Relaxed structures: Ni14GaAl

One point defect at a time was put into Ni14GaAl: Ni vacancy (site 2 of 5); Al-on-Ni antisite (site 2 of 5); Ni vacancy (site 5 of 5). The perfect cell has 32 atoms. Its lattice was held, and the atoms relaxed.

Ni14GaAl (P4/mmm), spin-polarized, relaxed in PBEsol:
{"group": "P4/mmm", "cell": {"a": 4.947, "c": 6.968}, "sites": [["Al", "1d", 0.5, 0.5, 0.5], ["Ga", "1b", 0, 0, 0.5], ["Ni", "1a", 0, 0, 0], ["Ni", "1c", 0.5, 0.5, 0], ["Ni", "2e", 0, 0.5, 0.5], ["Ni", "2f", 0, 0.5, 0], ["Ni", "8r", 0.2503, 0.2503, 0.2452]]}

A neutral Ni vacancy (site 2 of 5) in Ni14GaAl (P4/mmm), 32-atom cell, spin-polarized, relaxed in PBEsol:
{"group": "I4/mmm", "cell": {"a": 6.997, "c": 13.935}, "sites": [["Al", "4e", 0, 0, 0.2501], ["Ga", "4d", 0, 0.5, 0.25], ["Ni", "2b", 0, 0, 0.5], ["Ni", "4c", 0, 0.5, 0], ["Ni", "8f", 0.25, 0.25, 0.25], ["Ni", "8h", 0.2491, 0.2491, 0], ["Ni", "16n", 0, 0.2468, 0.1204], ["Ni", "16n", 0, 0.2508, 0.3776]]}

A neutral Ni vacancy (site 2 of 5) in Ni14GaAl (P4/mmm), 32-atom cell, spin-polarized, relaxed in r2SCAN (doubtful):
{"group": "I4/mmm", "cell": {"a": 7.015, "c": 14.039}, "sites": [["Al", "4e", 0, 0, 0.2498], ["Ga", "4d", 0, 0.5, 0.25], ["Ni", "2b", 0, 0, 0.5], ["Ni", "4c", 0, 0.5, 0], ["Ni", "8f", 0.25, 0.25, 0.25], ["Ni", "8h", 0.2489, 0.2489, 0], ["Ni", "16n", 0, 0.2474, 0.1205], ["Ni", "16n", 0, 0.2504, 0.3776]]}

A neutral Al-on-Ni antisite (site 2 of 5) in Ni14GaAl (P4/mmm), 32-atom cell, spin-polarized, relaxed in PBEsol:
{"group": "I4/mmm", "cell": {"a": 6.997, "c": 13.935}, "sites": [["Al", "2a", 0, 0, 0], ["Al", "4e", 0, 0, 0.2493], ["Ga", "4d", 0, 0.5, 0.25], ["Ni", "2b", 0, 0, 0.5], ["Ni", "4c", 0, 0.5, 0], ["Ni", "8f", 0.25, 0.25, 0.25], ["Ni", "8h", 0.248, 0.248, 0.5], ["Ni", "16n", 0, 0.2492, 0.3771], ["Ni", "16n", 0, 0.2523, 0.1232]]}

A neutral Al-on-Ni antisite (site 2 of 5) in Ni14GaAl (P4/mmm), 32-atom cell, spin-polarized, relaxed in r2SCAN (doubtful):
{"group": "I4/mmm", "cell": {"a": 7.015, "c": 14.039}, "sites": [["Al", "2a", 0, 0, 0], ["Al", "4e", 0, 0, 0.249], ["Ga", "4d", 0, 0.5, 0.25], ["Ni", "2b", 0, 0, 0.5], ["Ni", "4c", 0, 0.5, 0], ["Ni", "8f", 0.25, 0.25, 0.25], ["Ni", "8h", 0.2482, 0.2482, 0.5], ["Ni", "16n", 0, 0.2489, 0.3774], ["Ni", "16n", 0, 0.2522, 0.1232]]}

A neutral Ni vacancy (site 5 of 5) in Ni14GaAl (P4/mmm), 32-atom cell, spin-polarized, relaxed in PBEsol:
31
Lattice="-4.9474 4.9474 0 -4.9474 -4.9474 0 4.9474 0 6.9675" pbc="T T T"
Ni -4.925 -4.925 0.03
Ni -7.418 -2.471 0
Ni -4.934 -2.487 0.022
Ni -2.496 -2.496 0.033
Ni -7.435 0.014 0.022
Ni -2.471 -0.003 0.002
Ni -4.951 2.477 0.002
Ni -6.186 -1.239 1.709
Ni -3.716 -1.24 1.704
Ni -1.239 -1.239 1.704
Ni -6.187 1.232 1.704
Ni -3.708 1.239 1.707
Ni -1.233 1.242 1.704
Ni -3.706 3.714 1.704
Al -2.505 -2.505 3.436
Ga 0.036 0.036 3.431
Ni -4.954 -2.469 3.469
Ni -0.013 -2.46 3.486
Ni -7.416 -0.006 3.469
Ga -4.944 0.004 3.493
Ni -2.46 -0.013 3.486
Al -2.478 2.47 3.492
Ni 1.238 1.238 5.244
Ni -1.239 -3.708 5.259
Ni -3.708 -1.239 5.259
Ni -1.239 -1.239 5.261
Ni 1.235 -1.238 5.259
Ni -3.709 1.238 5.273
Ni -1.238 1.235 5.259
Ni -1.239 3.709 5.282
Ni -0.004 -0.004 6.966

A neutral Ni vacancy (site 5 of 5) in Ni14GaAl (P4/mmm), 32-atom cell, spin-polarized, relaxed in r2SCAN (doubtful):
31
Lattice="-4.9606 4.9606 0 -4.9606 -4.9606 0 4.9606 0 7.0197" pbc="T T T"
Ni -4.936 -4.936 0.031
Ni -4.953 -2.488 0.019
Ni -2.506 -2.506 0.035
Ni -7.448 0.008 0.019
Ni -6.204 -1.243 1.717
Ni -3.726 -1.241 1.718
Ni -1.244 -1.244 1.704
Ni -6.202 1.235 1.718
Ni -3.718 1.242 1.713
Ni -1.242 1.246 1.716
Ni -3.715 3.718 1.716
Ni -4.966 -2.475 3.499
Al -2.511 -2.511 3.465
Ni -0.01 -2.469 3.511
Ni -7.435 -0.006 3.499
Ga -4.96 0.001 3.522
Ni -2.469 -0.01 3.511
Ga 0.039 0.039 3.455
Al -2.481 2.479 3.521
Ni -1.241 -3.714 5.298
Ni -3.714 -1.241 5.298
Ni -1.242 -1.242 5.301
Ni 1.236 -1.243 5.297
Ni -3.718 1.243 5.328
Ni -1.243 1.236 5.297
Ni 1.242 1.242 5.291
Ni -1.243 3.718 5.324
Ni -2.48 -2.48 7.018
Ni -0.001 -0.001 7.017
Ni 2.484 -0.005 7.018
Ni -0.005 2.483 7.018
